Relaxed structures from a DFT study of H on P's site in AlP (F-43m); H relaxed off the site

They can include metastable forms, forms that only their symmetry keeps from distorting, and reference structures, such as a clean host or a free molecule. Many lattices were held, and may come from another functional.

A supercell with the defect (32 Al, 1 H and 31 P atoms, charge +2), relaxed in r2SCAN:
64
Lattice="0 10.945 0 -10.945 0 0 0 0 10.945" pbc="T T T"
Al -5.476 0.027 0
Al -2.764 2.743 0.008
Al -8.222 8.158 0.012
Al -8.294 2.838 0.084
P -1.364 4.111 1.33
P -6.819 9.541 1.339
P -4.106 1.366 1.369
H -9.579 2.204 1.369
P -6.849 4.111 1.408
P -9.579 6.811 1.369
P -4.106 6.809 1.369
P -1.393 9.541 1.398
Al -2.734 0.027 2.736
Al -5.446 2.743 2.728
Al -10.862 2.839 2.652
Al -2.726 5.46 2.743
Al -10.934 8.158 2.724
Al -8.181 5.507 2.764
Al -5.428 8.186 2.753
Al -7.899 10.631 3.047
P -1.27 1.388 4.005
P -6.819 1.397 4.128
P -9.54 4.111 4.099
P -4.097 4.098 4.106
P -1.369 6.835 4.104
P -6.818 6.859 4.129
P -9.608 9.541 4.128
P -4.087 9.593 4.105
Al -2.697 2.734 5.432
Al -0.001 0.027 5.469
Al -8.217 2.743 5.499
Al -5.46 5.465 5.486
Al -0.008 5.46 5.461
Al -8.193 8.186 5.518
Al -2.736 8.206 5.471
Al -5.441 10.938 5.504
P -9.579 1.366 6.841
P -4.106 1.398 6.841
P -1.371 4.098 6.832
P -9.579 6.809 6.841
P -4.106 6.845 6.841
P -1.37 9.593 6.823
P -6.842 4.098 6.85
P -6.843 9.593 6.86
Al -8.209 0.027 8.211
Al -10.938 2.743 8.181
Al -5.514 2.734 8.249
Al -8.202 5.46 8.219
Al -2.751 5.465 8.195
Al -5.474 8.206 8.209
Al -0.017 8.186 8.163
Al -2.769 10.938 8.177
P -1.393 1.397 9.555
P -9.617 4.111 9.584
P -4.115 4.098 9.577
P -6.843 6.835 9.578
P -1.394 6.859 9.553
P -9.549 9.541 9.554
P -4.125 9.593 9.578
P -6.942 1.388 9.677
Al -0.312 10.631 10.634
Al -5.484 5.46 10.937
Al -0.029 5.507 10.916
Al -2.783 8.186 10.928

A supercell with the defect (108 Al, 1 H and 107 P atoms, charge +2), relaxed in r2SCAN:
216
Lattice="0 16.4175 0 -16.4175 0 0 0 0 16.4175" pbc="T T T"
Al -10.937 0.028 0.006
Al -2.772 2.747 0.008
Al -10.947 5.479 -0.002
Al -13.68 8.215 -0.001
Al -8.212 8.202 -0.001
Al -13.693 13.619 0.011
Al -13.764 2.849 0.082
P -1.362 4.121 1.326
P -12.292 15.012 1.34
P -9.566 1.369 1.373
P -4.116 1.368 1.363
H -15.051 2.22 1.37
P -12.32 4.12 1.409
P -6.841 4.106 1.368
P -9.581 6.835 1.373
P -4.101 6.835 1.363
P -15.05 6.851 1.368
P -12.306 9.573 1.369
P -6.841 9.567 1.368
P -1.376 9.573 1.368
P -15.05 12.271 1.368
P -9.563 12.3 1.36
P -4.119 12.299 1.377
P -6.841 15.05 1.368
P -1.391 15.011 1.396
Al -2.745 0.027 2.73
Al -10.91 2.747 2.728
Al -5.479 2.742 2.738
Al -16.335 2.851 2.653
Al -8.204 5.475 2.738
Al -2.735 5.479 2.738
Al -10.929 8.218 2.741
Al -5.47 8.202 2.737
Al -0.002 8.215 2.738
Al -13.669 10.92 2.749
Al -8.193 10.94 2.743
Al -2.742 10.934 2.739
Al -16.407 13.619 2.725
Al -5.47 13.689 2.738
Al -8.197 16.416 2.742
Al -13.662 5.529 2.756
Al -10.905 13.637 2.754
Al -13.363 16.097 3.055
P -1.257 1.383 3.993
P -12.288 1.398 4.13
P -6.837 1.369 4.106
P -15.008 4.121 4.098
P -9.573 4.108 4.112
P -4.091 4.097 4.093
P -6.835 6.834 4.106
P -1.364 6.839 4.1
P -12.295 6.867 4.123
P -15.05 9.573 4.112
P -9.564 9.58 4.11
P -4.105 9.571 4.106
P -12.308 12.302 4.111
P -6.832 12.319 4.106
P -1.372 12.307 4.108
P -15.078 15.011 4.127
P -9.572 15.047 4.107
P -4.089 15.062 4.097
Al -2.685 2.737 5.421
Al -16.412 0.027 5.481
Al -5.463 0.005 5.472
Al -13.689 2.747 5.508
Al -8.199 2.739 5.475
Al -10.937 5.481 5.481
Al -5.463 5.467 5.472
Al -0.002 5.479 5.471
Al -13.677 8.218 5.488
Al -8.199 8.205 5.478
Al -2.738 8.205 5.474
Al -10.931 10.937 5.487
Al -5.469 10.944 5.475
Al -0.003 10.934 5.477
Al -13.665 13.637 5.513
Al -8.197 13.678 5.482
Al -2.736 13.686 5.472
Al -10.907 16.405 5.511
P -4.069 1.377 6.805
P -12.306 4.108 6.844
P -6.834 4.103 6.84
P -1.357 4.097 6.826
P -15.044 6.835 6.837
P -9.57 6.84 6.848
P -4.102 6.836 6.838
P -6.837 9.578 6.842
P -1.37 9.571 6.841
P -9.571 12.316 6.847
P -4.101 12.318 6.837
P -12.312 15.047 6.846
P -6.833 15.056 6.84
P -1.361 15.062 6.825
P -15.045 1.368 6.852
P -9.565 1.377 6.853
P -12.308 9.58 6.854
P -15.058 12.299 6.855
Al -2.736 0.005 8.199
Al -10.943 2.739 8.219
Al -5.458 2.733 8.193
Al -0.002 2.742 8.215
Al -13.679 5.475 8.214
Al -8.204 5.469 8.214
Al -2.736 5.467 8.199
Al -10.94 8.205 8.218
Al -5.472 8.206 8.208
Al -0.001 8.202 8.206
Al -13.676 10.94 8.225
Al -8.205 10.942 8.213
Al -2.739 10.944 8.205
Al -10.936 13.678 8.221
Al -5.472 13.68 8.208
Al -0.003 13.689 8.206
Al -13.676 16.416 8.221
Al -8.2 16.416 8.218
P -12.312 1.369 9.581
P -6.841 1.377 9.577
P -1.37 1.369 9.573
P -15.05 4.106 9.577
P -9.578 4.103 9.584
P -4.104 4.103 9.57
P -12.312 6.835 9.584
P -6.841 6.84 9.577
P -1.37 6.834 9.57
P -15.049 9.567 9.577
P -9.576 9.578 9.582
P -4.106 9.578 9.573
P -12.312 12.319 9.586
P -6.841 12.317 9.577
P -1.37 12.319 9.568
P -15.05 15.05 9.577
P -9.578 15.056 9.585
P -4.104 15.056 9.569
Al -13.68 2.742 10.938
Al -2.739 2.739 10.935
Al -5.478 5.469 10.94
Al -0.002 5.475 10.94
Al -13.681 8.202 10.948
Al -8.21 8.206 10.946
Al -2.742 8.205 10.935
Al -10.943 10.944 10.949
Al -5.477 10.942 10.941
Al -0.007 10.94 10.929
Al -13.679 13.689 10.948
Al -8.21 13.68 10.946
Al -2.746 13.678 10.933
Al -5.482 16.416 10.936
Al -0.006 16.416 10.933
Al -10.946 0.005 10.954
Al -8.224 2.734 10.96
Al -10.946 5.467 10.954
P -15.055 1.369 12.302
P -9.613 1.377 12.349
P -4.117 1.377 12.301
P -12.325 4.097 12.327
P -6.848 4.103 12.314
P -1.376 4.108 12.309
P -15.055 6.835 12.317
P -9.58 6.836 12.316
P -4.112 6.84 12.306
P -12.312 9.572 12.313
P -6.846 9.578 12.312
P -1.374 9.58 12.3
P -15.042 12.3 12.299
P -9.582 12.318 12.318
P -4.111 12.316 12.307
P -1.371 15.047 12.308
P -12.321 15.063 12.329
P -6.849 15.056 12.314
Al -16.409 2.747 13.646
Al -0.018 13.638 13.641
Al -2.775 16.405 13.643
Al -13.687 0.028 13.673
Al -8.218 0.005 13.682
Al -10.996 2.737 13.732
Al -5.483 2.739 13.679
Al -13.68 5.479 13.683
Al -8.218 5.467 13.682
Al -2.745 5.481 13.673
Al -10.944 8.205 13.68
Al -5.482 8.205 13.676
Al -0.005 8.218 13.665
Al -13.679 10.935 13.677
Al -8.213 10.944 13.679
Al -2.751 10.937 13.667
Al -10.946 13.687 13.682
Al -5.485 13.678 13.672
P -6.845 1.369 15.048
P -1.394 1.398 15.024
P -4.109 4.108 15.042
P -6.848 6.835 15.048
P -1.387 6.867 15.031
P -15.05 9.573 15.042
P -9.577 9.572 15.048
P -4.118 9.58 15.044
P -12.31 12.308 15.046
P -6.851 12.319 15.048
P -1.375 12.302 15.044
P -15.022 15.012 15.028
P -4.11 15.047 15.048
P -15.091 4.12 15.056
P -9.591 4.098 15.061
P -12.318 6.84 15.054
P -9.593 15.063 15.057
P -12.424 1.383 15.16
Al -0.319 16.097 16.099
Al -8.203 2.742 16.416
Al -5.478 5.475 16.415
Al -0.02 5.529 16.397
Al -2.752 8.219 16.412
Al -10.941 10.935 16.415
Al -5.489 10.94 16.412
Al -0.013 10.92 16.405
Al -2.777 13.637 16.401
Al -8.212 13.689 16.415
Al -5.485 16.416 16.412

A supercell with the defect (32 Al, 1 H and 31 P atoms, charge +2), relaxed in HSE06 with r2SCAN's correction to the forces for the k-mesh:
64
Lattice="0 10.9393 0 -10.9393 0 0 0 0 10.9393" pbc="T T T"
Al -5.474 0.028 0
Al -2.764 2.741 0.007
Al -8.218 8.153 0.013
Al -8.289 2.842 0.083
P -1.364 4.109 1.328
P -6.814 9.534 1.338
P -4.104 1.365 1.368
H -9.573 2.199 1.367
P -6.844 4.11 1.408
P -9.574 6.805 1.368
P -4.104 6.804 1.368
P -1.394 9.534 1.399
Al -2.732 0.028 2.735
Al -5.442 2.741 2.727
Al -10.856 2.841 2.65
Al -2.724 5.457 2.742
Al -10.927 8.153 2.722
Al -5.423 8.181 2.75
Al -8.175 5.505 2.765
Al -7.887 10.618 3.054
P -1.268 1.389 4.002
P -6.813 1.397 4.129
P -9.534 4.109 4.098
P -4.095 4.096 4.104
P -1.368 6.832 4.102
P -6.814 6.857 4.128
P -9.604 9.534 4.128
P -4.085 9.588 4.102
Al -2.695 2.732 5.429
Al -0.001 0.028 5.466
Al -8.213 2.741 5.498
Al -5.456 5.463 5.483
Al -0.008 5.456 5.458
Al -8.19 8.181 5.517
Al -2.735 8.202 5.468
Al -5.437 10.933 5.502
P -9.574 1.365 6.838
P -4.104 1.398 6.838
P -6.837 4.096 6.847
P -1.37 4.096 6.829
P -9.574 6.804 6.838
P -4.104 6.842 6.838
P -1.369 9.588 6.819
P -6.839 9.588 6.857
Al -8.205 0.028 8.208
Al -10.933 2.741 8.176
Al -5.511 2.732 8.245
Al -8.197 5.457 8.215
Al -2.749 5.463 8.19
Al -5.471 8.202 8.205
Al -0.016 8.181 8.157
Al -2.769 10.933 8.171
P -1.395 1.397 9.547
P -1.394 6.857 9.548
P -9.543 9.535 9.548
P -9.614 4.11 9.577
P -4.113 4.096 9.571
P -6.839 6.832 9.573
P -4.123 9.588 9.573
P -6.94 1.389 9.673
Al -0.32 10.618 10.621
Al -5.481 5.457 10.931
Al -0.031 5.505 10.909
Al -2.783 8.181 10.924

A supercell with the defect (32 Al, 1 H and 31 P atoms, charge +2), relaxed in PBEsol with r2SCAN's correction to the forces for the k-mesh:
64
Lattice="0 10.9427 0 -10.9427 0 0 0 0 10.9427" pbc="T T T"
Al -2.766 2.744 0.008
Al -8.221 8.154 0.013
Al -8.299 2.827 0.091
P -1.362 4.11 1.329
P -6.815 9.538 1.332
P -4.105 1.365 1.368
H -9.578 2.175 1.369
P -6.849 4.108 1.407
P -9.577 6.804 1.369
P -4.106 6.803 1.368
P -1.397 9.536 1.405
Al -10.853 2.831 2.645
Al -2.734 0.029 2.739
Al -5.443 2.744 2.726
Al -2.724 5.457 2.745
Al -10.931 8.153 2.723
Al -5.426 8.187 2.75
Al -8.176 5.507 2.766
Al -7.898 10.629 3.047
P -1.268 1.392 4.003
P -6.815 1.404 4.129
P -9.537 4.11 4.097
P -4.097 4.098 4.106
P -1.371 6.835 4.105
P -6.815 6.862 4.13
P -9.613 9.536 4.131
P -4.087 9.592 4.104
Al -2.694 2.732 5.428
Al -0.004 0.029 5.469
Al -8.216 2.744 5.5
Al -5.459 5.466 5.485
Al -0.01 5.457 5.459
Al -8.194 8.186 5.517
Al -2.737 8.206 5.471
Al -5.442 10.938 5.501
P -9.576 1.365 6.839
P -4.104 1.401 6.839
P -6.838 4.098 6.849
P -1.372 4.098 6.831
P -9.576 6.803 6.84
P -4.105 6.845 6.84
P -1.369 9.592 6.822
P -6.841 9.592 6.858
Al -8.204 0.03 8.209
Al -10.934 2.744 8.178
Al -5.514 2.732 8.248
Al -8.198 5.457 8.22
Al -2.75 5.466 8.193
Al -5.472 8.206 8.207
Al -0.015 8.187 8.161
Al -2.767 10.938 8.176
P -1.394 1.404 9.55
P -9.54 9.539 9.549
P -9.615 4.108 9.584
P -4.114 4.098 9.573
P -6.84 6.836 9.575
P -1.395 6.862 9.55
P -4.123 9.592 9.576
P -6.941 1.391 9.676
Al -0.312 10.629 10.632
Al -5.474 0.03 10.939
Al -5.486 5.456 10.933
Al -0.031 5.507 10.911
Al -2.783 8.186 10.928
